Relaxed structures: Pt3Ni4

In Pt3Ni4, the spins of the Ni atoms were started parallel, alternating in sign from one plane of Ni to the next, or absent. Indices refer to the conventional cell of the ordered crystal (C2/m). On the cubic axes of the simpler crystal in which Ni and Pt aren't told apart, (010) is of the type {110}. The atoms, the lattice and the sizes of the moments relaxed in each state.

Pt3Ni4 (C2/m), spins ferromagnetic, relaxed in PBE (VASP):
{"group": "C2/m", "cell": {"a": 11.411, "b": 2.695, "c": 6.411, "beta": 110.61}, "sites": [["Ni", "4i", 0.067, 0.5, 0.701], ["Ni", "4i", 0.135, 0, 0.4299], ["Pt", "2a", 0, 0, 0], ["Pt", "4i", 0.2222, 0.5, 0.1657]]}

Pt3Ni4 (C2/m), spins ferromagnetic, relaxed in PBEsol (SIESTA):
{"group": "C2/m", "cell": {"a": 11.189, "b": 2.659, "c": 6.32, "beta": 110.36}, "sites": [["Ni", "4i", 0.0656, 0.5, 0.6995], ["Ni", "4i", 0.1353, 0, 0.4307], ["Pt", "2a", 0, 0, 0], ["Pt", "4i", 0.2228, 0.5, 0.1658]]}

Pt3Ni4 (C2/m), spins alternating (010) planes, relaxed in PBE (VASP):
{"group": "C2/m", "cell": {"a": 11.358, "b": 2.697, "c": 6.385, "beta": 110.5}, "sites": [["Ni", "4i", 0.0676, 0.5, 0.7012], ["Ni", "4i", 0.1354, 0, 0.4296], ["Pt", "2a", 0, 0, 0], ["Pt", "4i", 0.2219, 0.5, 0.1653]]}

Pt3Ni4 (C2/m), no spin, relaxed in PBE (VASP):
{"group": "C2/m", "cell": {"a": 11.362, "b": 2.694, "c": 6.387, "beta": 110.5}, "sites": [["Ni", "4i", 0.0676, 0.5, 0.7014], ["Ni", "4i", 0.1351, 0, 0.4296], ["Pt", "2a", 0, 0, 0], ["Pt", "4i", 0.222, 0.5, 0.1654]]}

Pt3Ni4 (C2/m), no spin, relaxed in PBEsol (SIESTA):
{"group": "C2/m", "cell": {"a": 11.14, "b": 2.66, "c": 6.3, "beta": 110.22}, "sites": [["Ni", "4i", 0.0664, 0.5, 0.7006], ["Ni", "4i", 0.1354, 0, 0.4304], ["Pt", "2a", 0, 0, 0], ["Pt", "4i", 0.2227, 0.5, 0.1659]]}
